Relaxed structures: Ni3In2Bi2

Films of Ni3In2Bi2 with (001) faces were cut to different thicknesses. Each has the bulk's composition, and bare surfaces. Indices refer to the conventional cell of the ordered crystal (C2/m). The in-plane lattice was held at the bulk's, and all atoms relaxed.

Ni3In2Bi2 (C2/m), relaxed in PBE (Quantum ESPRESSO):
{"group": "C2/m", "cell": {"a": 12.591, "b": 4.249, "c": 5.47, "beta": 107.7}, "sites": [["Bi", "4i", 0.0759, 0.5, 0.3173], ["In", "4i", 0.1761, 0, 0.8194], ["Ni", "2a", 0, 0, 0], ["Ni", "4i", 0.2146, 0, 0.3364]]}

The (001) surface of Ni3In2Bi2 (C2/m), 5.2 Å film, relaxed in PBE (Quantum ESPRESSO):
7
Lattice="6.6441 0.0012 0 -1.3593 4.0255 0 0 0 16.5071" pbc="T T F"
Bi 1.292 2.678 6.652
Ni 3.563 1.203 6.911
In 4.451 3.745 7.042
Ni 1.579 0.533 8.254
In 3.992 1.348 9.465
Ni 4.88 3.89 9.596
Bi 0.507 2.413 9.855

The (001) surface of Ni3In2Bi2 (C2/m), 10.4 Å film, relaxed in PBE (Quantum ESPRESSO):
14
Lattice="6.6441 0.0012 0 -1.3593 4.0255 0 0 0 21.7215" pbc="T T F"
Bi 1.326 2.69 6.403
Ni 3.509 1.185 6.852
In 4.418 3.734 7.245
Ni 1.498 0.506 8.156
In 3.953 1.335 9.333
Bi 0.505 2.413 9.766
Ni 4.84 3.877 10.024
Ni 5.182 1.75 11.698
Bi 2.873 3.212 11.956
In 0.784 0.265 12.389
Ni 3.239 1.094 13.566
In 5.604 1.892 14.477
Ni 1.229 0.415 14.869
Bi 2.052 2.935 15.318

The (001) surface of Ni3In2Bi2 (C2/m), 15.6 Å film, relaxed in PBE (Quantum ESPRESSO):
21
Lattice="6.6441 0.0012 0 -1.3593 4.0255 0 0 0 26.9359" pbc="T T F"
Bi 1.331 2.692 6.437
Ni 3.513 1.186 6.851
In 4.427 3.737 7.23
Ni 1.501 0.507 8.154
In 3.98 1.344 9.317
Bi 0.5 2.411 9.762
Ni 4.871 3.887 10.043
Ni 5.212 1.76 11.726
Bi 2.868 3.211 11.805
In 0.776 0.262 12.517
Ni 3.158 1.066 13.468
In 5.541 1.871 14.419
Bi 2.089 2.948 15.131
Ni 1.105 0.373 15.21
Ni 0.086 2.271 16.893
Bi 4.458 3.747 17.173
In 2.336 0.789 17.619
Ni 4.815 1.626 18.782
In 0.53 2.421 19.706
Ni 2.803 0.947 20.085
Bi 3.626 3.467 20.499
